Relaxed structures: Sc2PtCu2

In Sc2PtCu2, every Pt atom was replaced by Li, Ni or Ag. Each began in the structure of Sc2PtCu2, and the atoms and the lattice relaxed within its symmetry.

Sc2PtCu2 (I4/mmm), relaxed in vdW-DF3-opt2 (Quantum ESPRESSO):
{"group": "I4/mmm", "cell": {"a": 3.314, "c": 14.421}, "sites": [["Cu", "4e", 0, 0, 0.2081], ["Pt", "2a", 0, 0, 0], ["Sc", "4e", 0, 0, 0.3919]]}

Sc2PtCu2 (I4/mmm), relaxed in r2SCAN+rVV10 (our DFT code) (doubtful: the k-mesh, or the interpolation on it, may be too coarse):
{"group": "I4/mmm", "cell": {"a": 3.308, "c": 14.464}, "sites": [["Cu", "4e", 0, 0, 0.2089], ["Pt", "2a", 0, 0, 0], ["Sc", "4e", 0, 0, 0.392]]}

Sc2LiCu2 (I4/mmm), relaxed in PBEsol (our DFT code):
{"group": "I4/mmm", "cell": {"a": 3.26, "c": 16.005}, "sites": [["Cu", "4e", 0, 0, 0.2106], ["Li", "2a", 0, 0, 0], ["Sc", "4e", 0, 0, 0.3776]]}

Sc2LiCu2 (I4/mmm), relaxed in r2SCAN+rVV10 (our DFT code):
{"group": "I4/mmm", "cell": {"a": 3.271, "c": 16.185}, "sites": [["Cu", "4e", 0, 0, 0.211], ["Li", "2a", 0, 0, 0], ["Sc", "4e", 0, 0, 0.3769]]}

Sc2LiCu2 (I4/mmm), relaxed in HSE06 (our DFT code):
{"group": "I4/mmm", "cell": {"a": 3.313, "c": 16.198}, "sites": [["Cu", "4e", 0, 0, 0.2102], ["Li", "2a", 0, 0, 0], ["Sc", "4e", 0, 0, 0.3776]]}

Sc2NiCu2 (I4/mmm), relaxed in PBEsol (our DFT code):
{"group": "I4/mmm", "cell": {"a": 3.206, "c": 14.425}, "sites": [["Cu", "4e", 0, 0, 0.2092], ["Ni", "2a", 0, 0, 0], ["Sc", "4e", 0, 0, 0.3961]]}

Sc2NiCu2 (I4/mmm), relaxed in vdW-DF3-opt2 (Quantum ESPRESSO):
{"group": "I4/mmm", "cell": {"a": 3.22, "c": 14.439}, "sites": [["Cu", "4e", 0, 0, 0.2084], ["Ni", "2a", 0, 0, 0], ["Sc", "4e", 0, 0, 0.3961]]}

Sc2NiCu2 (I4/mmm), relaxed in r2SCAN+rVV10 (our DFT code):
{"group": "I4/mmm", "cell": {"a": 3.215, "c": 14.498}, "sites": [["Cu", "4e", 0, 0, 0.2094], ["Ni", "2a", 0, 0, 0], ["Sc", "4e", 0, 0, 0.3961]]}

Sc2NiCu2 (I4/mmm), relaxed in HSE06 (our DFT code):
{"group": "I4/mmm", "cell": {"a": 3.243, "c": 14.687}, "sites": [["Cu", "4e", 0, 0, 0.2084], ["Ni", "2a", 0, 0, 0], ["Sc", "4e", 0, 0, 0.3978]]}

Sc2AgCu2 (I4/mmm), relaxed in r2SCAN+rVV10 (our DFT code) (doubtful: the k-mesh, or the interpolation on it, may be too coarse):
{"group": "I4/mmm", "cell": {"a": 3.284, "c": 15.474}, "sites": [["Ag", "2a", 0, 0, 0], ["Cu", "4e", 0, 0, 0.2114], ["Sc", "4e", 0, 0, 0.3843]]}

Sc2LiCu2 (I4/mmm), held on the lattice of Sc2PtCu2, relaxed in r2SCAN (our DFT code):
{"group": "I4/mmm", "cell": {"a": 3.321, "c": 14.515}, "sites": [["Cu", "4e", 0, 0, 0.2051], ["Li", "2a", 0, 0, 0], ["Sc", "4e", 0, 0, 0.3836]]}

Sc2LiCu2 (I4/mmm), held on the lattice of Sc2PtCu2, relaxed in PBEsol (our DFT code):
{"group": "I4/mmm", "cell": {"a": 3.299, "c": 14.391}, "sites": [["Cu", "4e", 0, 0, 0.2052], ["Li", "2a", 0, 0, 0], ["Sc", "4e", 0, 0, 0.3844]]}

Sc2LiCu2 (I4/mmm), held on the lattice of Sc2PtCu2, relaxed in r2SCAN+rVV10 (our DFT code):
{"group": "I4/mmm", "cell": {"a": 3.308, "c": 14.463}, "sites": [["Cu", "4e", 0, 0, 0.2053], ["Li", "2a", 0, 0, 0], ["Sc", "4e", 0, 0, 0.384]]}

Sc2LiCu2 (I4/mmm), held on the lattice of Sc2PtCu2, relaxed in HSE06 (our DFT code):
{"group": "I4/mmm", "cell": {"a": 3.338, "c": 14.594}, "sites": [["Cu", "4e", 0, 0, 0.2053], ["Li", "2a", 0, 0, 0], ["Sc", "4e", 0, 0, 0.3841]]}
